Crystal record: CaAl2SnO6 (P-3m1)

This crystal was built from MgAl2ZrO6 (P-3m1; itself made from YAlO3 by substitution) by replacing Zr by Sn, then replacing Mg by Ca.

Method
The geometry is from HSE06+D3 (VASP, 520 eV cutoff) under symmetry constraints. Values from r2SCAN+D3(BJ) (VASP) follow a separate relaxation.

Computing times, on virtual CPUs of a shared AMD EPYC server
Method | k-points | One run
HSE06+D3 (VASP) | 4×4×1 | not given
r2SCAN+D3(BJ) (VASP) | 9×9×2 | not given
SCAN (GPAW) | 9×9×2 | 8 min on 4 CPUs
RPA@r2SCAN (VASP) | n/a | not given
One run is the wall time to compute the 10-atom cell from scratch, at fixed geometry with those k-points, plus any analysis of its bands, orbitals and charges, which differs between methods. Semilocal runs correct the energies, forces and stresses of HSE06+D3 (VASP) for a coarse k-mesh, and a single run's time leaves them out. The RPA's time for a cell covers about twenty starts of its program, on the primitive cell and several k-meshes, which count as one run.

The cell's proportions changed by 28% as it relaxed. A machine-learned potential finds that this structure, once disturbed, distorts and gains at least 11 meV per atom. HSE06+D3 (VASP): In tests on layered crystals, this functional mostly had a layer's own lattice within 1%, but put the layers 2 to 3% too far apart. The HSE06+D3 k-mesh is coarse, which can put its gap about 0.1 eV off.

Structure
data_CaAl2SnO6
_symmetry_space_group_name_H-M 'P-3m1'
_symmetry_Int_Tables_number 164
_cell_length_a 3.351
_cell_length_b 3.351
_cell_length_c 11.48
_cell_angle_alpha 90
_cell_angle_beta 90
_cell_angle_gamma 120
loop_
_atom_site_label
_atom_site_fract_x
_atom_site_fract_y
_atom_site_fract_z
O1 0.3333 0.6667 0.1105
O2 0.3333 0.6667 0.4286
O3 0 0 0.2915
Ca1 0 0 0
Al1 0.3333 0.6667 0.2574
Sn1 0 0 0.5

Stability
At 0 K, rev-vdW-DF2 in the program VASP finds no imaginary vibration at the zone centre, though the machine-learned potential MACE-MPA-0+D3(BJ) finds it unstable, with imaginary vibration in a supercell of 40 atoms (down to 111i cm⁻¹). The RPA's numerical error is about 5 meV per atom in a crystal with a clear gap and 15 in one without, or at times three times that, so it doesn't resolve smaller differences. In RPA@r2SCAN (VASP), at the HSE06+D3 geometry, this crystal's formation energy from the elements is −2.716 eV/atom.

Properties
Property | Method and value
Band gap (eV) | HSE06+D3 gives 2.36, r2SCAN+D3(BJ) gives 1.22
Formation energy (eV/atom) | r2SCAN+D3(BJ) gives −2.731
Volume per atom (Å³) | HSE06+D3 gives 11.16, r2SCAN+D3(BJ) gives 11.22
Bulk modulus (GPa) | HSE06+D3 gives 174, r2SCAN+D3(BJ) gives 179

In HSE06+D3 the gap is direct; the valence edge is mainly O p; the conduction edge is mainly Sn s, O p and O s. vdW-DF3-opt2 typically makes a semiconductor's gap 1.2 eV too narrow. VdW-DF3-opt2 in the program Quantum ESPRESSO disagrees on the band gap, giving 0.43 eV. Rev-vdW-DF2 in the program VASP disagrees on the band gap, giving 0.55 eV.